Relaxed structures: HfZr3WC5

One point defect at a time was put into HfZr3WC5: C vacancy (site 4 of 5); Zr vacancy (site 1 of 3); Hf-on-Zr antisite (site 2 of 3). The perfect cell has 30 atoms. Its lattice was held, and the atoms relaxed.

A neutral C vacancy (site 4 of 5) in HfZr3WC5 (R3m), 30-atom cell, relaxed in r2SCAN:
29
Lattice="4.8952 -2.8262 0 4.8952 2.8262 0 -1.6317 0.9421 13.3445" pbc="T T T"
C -0.001 0 0.018
C 3.264 0.001 0.009
C 6.527 -0.001 0.009
Zr 3.266 -1.886 1.36
Zr 1.627 0.938 1.36
Zr 4.897 0.949 1.36
C 1.637 -0.945 2.777
C 4.895 -0.935 2.779
C 3.258 1.881 2.779
Hf 3.264 0.001 4.001
Hf 6.527 -0.001 4.001
Hf 0 0 4.166
C 3.278 -1.893 5.465
C 1.617 0.934 5.464
C 4.895 0.959 5.464
W 1.872 -1.081 6.618
W 4.896 -0.665 6.618
W 3.024 1.745 6.618
C 3.264 0 7.878
C 6.528 0 7.878
Zr 3.197 -1.846 9.31
Zr 4.895 0.866 9.308
Zr 1.697 0.981 9.308
C 1.641 -0.947 10.581
C 4.895 -0.931 10.58
C 3.254 1.879 10.58
Zr 0.002 -0.001 11.976
Zr 3.263 0.003 12.022
Zr 6.524 -0.001 12.022

A neutral C vacancy (site 4 of 5) in HfZr3WC5 (R3m), 30-atom cell, relaxed in PBEsol:
29
Lattice="4.8584 -2.805 0 4.8584 2.805 0 -1.6195 0.935 13.2436" pbc="T T T"
C 0 0 0.014
C 3.239 0 0.007
C 6.478 0 0.007
Zr 3.24 -1.871 1.353
Zr 1.616 0.932 1.352
Zr 4.859 0.94 1.352
C 1.622 -0.937 2.749
C 4.859 -0.931 2.75
C 3.236 1.868 2.75
Hf 3.24 0.001 3.984
Hf 6.478 -0.001 3.984
Hf 0 0 4.119
C 3.259 -1.881 5.422
C 1.6 0.923 5.422
C 4.858 0.958 5.422
W 1.838 -1.061 6.57
W 4.86 -0.683 6.57
W 3.021 1.743 6.57
C 3.239 0 7.825
C 6.479 0 7.825
Zr 3.177 -1.834 9.236
Zr 4.858 0.863 9.235
Zr 1.681 0.971 9.235
C 1.63 -0.941 10.503
C 4.859 -0.923 10.503
C 3.229 1.864 10.503
Zr 0.002 -0.001 11.885
Zr 3.239 0.002 11.93
Zr 6.476 -0.001 11.93

A neutral Zr vacancy (site 1 of 3) in HfZr3WC5 (R3m), 30-atom cell, relaxed in r2SCAN:
29
Lattice="4.8952 -2.8262 0 4.8952 2.8262 0 -1.6317 0.9421 13.3445" pbc="T T T"
Zr 3.263 -1.883 1.379
Zr 1.631 0.942 1.379
C 4.895 -1.042 2.843
C 1.718 -0.892 2.843
C 3.178 1.934 2.845
Hf 3.295 0.019 4.029
Hf 6.496 0.018 4.031
Hf 4.894 2.789 4.029
C 4.898 0.94 5.444
C 3.264 -1.88 5.474
C 1.628 0.94 5.474
W 1.637 -0.937 6.643
W 4.893 -0.949 6.643
W 3.264 1.884 6.666
C 3.267 0.007 7.848
C 6.528 -0.001 7.846
C 4.891 2.82 7.848
Zr 3.263 -1.87 9.26
Zr 1.619 0.935 9.26
Zr 4.907 0.935 9.265
C 1.632 -0.942 10.572
C 4.895 -0.942 10.572
C 3.263 1.884 10.617
Zr 3.263 0.024 12.036
Zr 6.548 -0.012 12.036
Zr 4.874 2.815 12.036
C 3.263 -1.764 13.295
C 1.528 0.882 13.295
C 4.999 0.882 13.295

A neutral Zr vacancy (site 1 of 3) in HfZr3WC5 (R3m), 30-atom cell, relaxed in PBEsol:
29
Lattice="4.8584 -2.805 0 4.8584 2.805 0 -1.6195 0.935 13.2436" pbc="T T T"
Zr 3.239 -1.869 1.374
Zr 1.619 0.935 1.374
C 4.858 -1.023 2.807
C 1.695 -0.891 2.807
C 3.163 1.914 2.809
Hf 3.267 0.017 4.014
Hf 6.45 0.016 4.014
Hf 4.858 2.772 4.014
C 3.239 -1.868 5.426
C 1.618 0.934 5.426
C 4.86 0.934 5.397
W 1.62 -0.935 6.595
W 4.859 -0.935 6.595
W 3.242 1.868 6.61
C 3.243 0.005 7.791
C 6.477 0 7.79
C 4.856 2.799 7.791
Zr 3.239 -1.858 9.181
Zr 1.609 0.929 9.181
Zr 4.869 0.929 9.19
C 1.62 -0.935 10.503
C 4.859 -0.935 10.503
C 3.239 1.87 10.544
Zr 3.238 0.02 11.934
Zr 6.495 -0.01 11.934
Zr 4.841 2.796 11.934
C 3.239 -1.764 13.204
C 1.527 0.882 13.204
C 4.95 0.882 13.204

A neutral Hf-on-Zr antisite (site 2 of 3) in HfZr3WC5 (R3m), 30-atom cell, relaxed in r2SCAN (doubtful: the cells may differ in a second way, such as a distortion that only some of them made, so their differences needn't come from the stated change):
30
Lattice="4.8952 -2.8262 0 4.8952 2.8262 0 -1.6317 0.9421 13.3445" pbc="T T T"
C 0.01 -0.006 -0.001
C 3.253 -0.006 0.007
C 6.527 0.012 0.007
Zr 3.262 -1.883 1.373
Zr 1.633 0.944 1.373
Zr 4.894 0.939 1.373
C 1.63 -0.941 2.774
C 4.895 -0.944 2.773
C 3.265 1.885 2.773
Hf 0 0 4.043
Hf 3.262 0 4.116
Hf 6.526 0.001 4.116
C 3.281 -1.894 5.455
C 1.614 0.933 5.454
C 4.894 0.962 5.454
W 4.896 -1.042 6.668
W 1.544 -0.892 6.669
W 3.35 1.933 6.668
C 3.264 0 7.823
C 6.528 0 7.823
C 0.001 0 7.893
Zr 3.266 -1.886 9.244
Zr 1.63 0.941 9.246
Zr 4.896 0.944 9.246
C 4.896 -0.953 10.612
C 1.622 -0.936 10.612
C 3.274 1.889 10.612
Hf -0.001 0.001 11.987
Zr 3.264 -0.002 11.978
Zr 6.528 0.001 11.978

A neutral Hf-on-Zr antisite (site 2 of 3) in HfZr3WC5 (R3m), 30-atom cell, relaxed in PBEsol:
30
Lattice="4.8584 -2.805 0 4.8584 2.805 0 -1.6195 0.935 13.2436" pbc="T T T"
C 0.008 -0.005 0.003
C 3.231 -0.005 0.003
C 6.478 0.009 0.003
Zr 3.24 -1.871 1.364
Zr 1.62 0.936 1.364
Zr 4.857 0.934 1.364
C 1.619 -0.935 2.749
C 4.858 -0.935 2.749
C 3.239 1.87 2.749
Hf 0.001 0 4.061
Hf 3.239 0 4.061
Hf 6.478 0 4.061
C 3.239 -1.87 5.421
C 1.619 0.935 5.421
C 4.858 0.935 5.421
W 1.618 -0.934 6.614
W 4.858 -0.937 6.614
W 3.241 1.871 6.614
C 0 0 7.784
C 3.239 0 7.782
C 6.478 0 7.782
Zr 3.238 -1.869 9.178
Zr 1.62 0.936 9.178
Zr 4.858 0.934 9.178
C 1.611 -0.93 10.53
C 4.859 -0.945 10.53
C 3.248 1.875 10.53
Hf 0 0 11.893
Zr 3.239 0 11.893
Zr 6.478 0 11.893
